Relaxed structures: Hf5N4

Films of Hf5N4 were cut with (001), (100) or (101) faces. Each has the bulk's composition, and bare surfaces. The in-plane lattice was held at the bulk's, and all atoms relaxed.

The (001) surface of Hf5N4 (I4/m), 9.1 Å film, relaxed in r2SCAN:
36
Lattice="7.1121 0 0 0 7.1121 0 0 0 19.7973" pbc="T T F"
N 4.275 1.396 6.402
N 1.396 2.837 6.402
N 5.716 4.275 6.402
N 2.837 5.716 6.402
Hf 3.556 3.556 6.533
Hf 2.21 0.772 6.568
Hf 6.34 2.21 6.568
Hf 0.772 4.902 6.568
Hf 4.902 6.34 6.568
Hf 0 0 8.739
N 2.154 0.695 8.734
N 6.417 2.154 8.734
N 0.695 4.959 8.734
N 4.959 6.417 8.734
Hf 4.273 1.422 8.783
Hf 1.422 2.839 8.783
Hf 5.69 4.273 8.783
Hf 2.839 5.69 8.783
Hf 2.134 0.717 11.015
Hf 6.395 2.134 11.015
Hf 0.717 4.978 11.015
Hf 4.978 6.395 11.015
N 4.251 1.402 11.063
N 1.402 2.861 11.063
Hf 3.556 3.556 11.058
N 5.71 4.251 11.063
N 2.861 5.71 11.063
Hf 4.328 1.346 13.229
Hf 1.346 2.784 13.229
Hf 5.766 4.328 13.229
Hf 2.784 5.766 13.229
Hf 0 0 13.265
N 2.16 0.719 13.395
N 6.393 2.16 13.395
N 0.719 4.952 13.395
N 4.952 6.393 13.395

The (001) surface of Hf5N4 (I4/m), 9.1 Å film, relaxed in PBEsol:
36
Lattice="7.0859 0 0 0 7.0859 0 0 0 19.7973" pbc="T T F"
N 4.262 1.396 6.431
N 1.396 2.824 6.431
N 5.69 4.262 6.431
N 2.824 5.69 6.431
Hf 2.208 0.775 6.596
Hf 6.311 2.208 6.596
Hf 3.543 3.543 6.572
Hf 0.775 4.878 6.596
Hf 4.878 6.311 6.596
N 2.141 0.697 8.749
N 6.388 2.141 8.749
N 0.697 4.945 8.749
N 4.945 6.388 8.749
Hf 0 0 8.75
Hf 4.271 1.396 8.788
Hf 1.396 2.815 8.788
Hf 5.69 4.271 8.788
Hf 2.815 5.69 8.788
Hf 2.147 0.728 11.009
N 4.24 1.402 11.048
Hf 6.358 2.147 11.009
N 1.402 2.846 11.048
Hf 3.543 3.543 11.047
N 5.684 4.24 11.048
Hf 0.728 4.939 11.009
N 2.846 5.684 11.048
Hf 4.939 6.358 11.009
Hf 0 0 13.226
Hf 4.318 1.335 13.202
Hf 1.335 2.768 13.202
Hf 5.751 4.318 13.202
Hf 2.768 5.751 13.202
N 2.147 0.719 13.367
N 6.367 2.147 13.367
N 0.719 4.939 13.367
N 4.939 6.367 13.367

The (101) surface of Hf5N4 (I4/m), 11.5 Å film, relaxed in r2SCAN:
27
Lattice="5.5243 -0.0042 0 -0.942 5.4434 0 0 0 23.647" pbc="T T F"
Hf 2.719 4.092 6.629
N 1.848 2.234 6.956
Hf 0.909 0.312 7.247
N 4.473 3.622 7.609
Hf 3.651 1.527 7.923
N 1.751 4.97 8.34
Hf 0.719 3.017 8.672
N -0.022 0.938 9.12
Hf 3.604 4.464 9.542
Hf 1.791 0.3 10.281
N -0.08 3.802 10.668
Hf 4.587 1.766 11.062
N 2.686 5.192 11.476
Hf 1.77 3.158 11.823
N 0.855 1.124 12.171
Hf 4.478 4.546 12.585
N 3.621 2.514 12.979
Hf 2.692 0.573 13.366
Hf -0.063 1.853 14.105
N 3.563 5.379 14.527
Hf 2.822 3.299 14.975
N 1.79 1.347 15.307
Hf -0.11 4.79 15.724
N 4.592 2.691 16.038
Hf 3.574 0.561 16.4
N 1.693 4.083 16.691
Hf 0.822 2.225 17.018

The (101) surface of Hf5N4 (I4/m), 11.5 Å film, relaxed in PBEsol:
27
Lattice="5.499 0 0 -0.9336 5.4192 0 0 0 23.647" pbc="T T F"
Hf 2.72 4.079 6.668
N 1.847 2.225 6.968
Hf 0.908 0.312 7.302
N 4.472 3.615 7.619
Hf 3.636 1.54 7.958
N 1.75 4.966 8.362
Hf 0.726 3.009 8.691
N -0.028 0.944 9.144
Hf 3.592 4.453 9.553
Hf 1.78 0.288 10.298
N -0.075 3.782 10.679
Hf 4.582 1.761 11.073
N 2.673 5.172 11.476
Hf 1.765 3.146 11.823
N 0.856 1.12 12.171
Hf 4.446 4.53 12.574
N 3.605 2.51 12.968
Hf 2.683 0.585 13.349
Hf -0.063 1.839 14.094
N 3.557 5.348 14.503
Hf 2.804 3.283 14.956
N 1.779 1.326 15.285
Hf -0.107 4.752 15.689
N 4.556 2.677 16.028
Hf 3.555 0.561 16.345
N 1.682 4.067 16.679
Hf 0.81 2.213 16.979
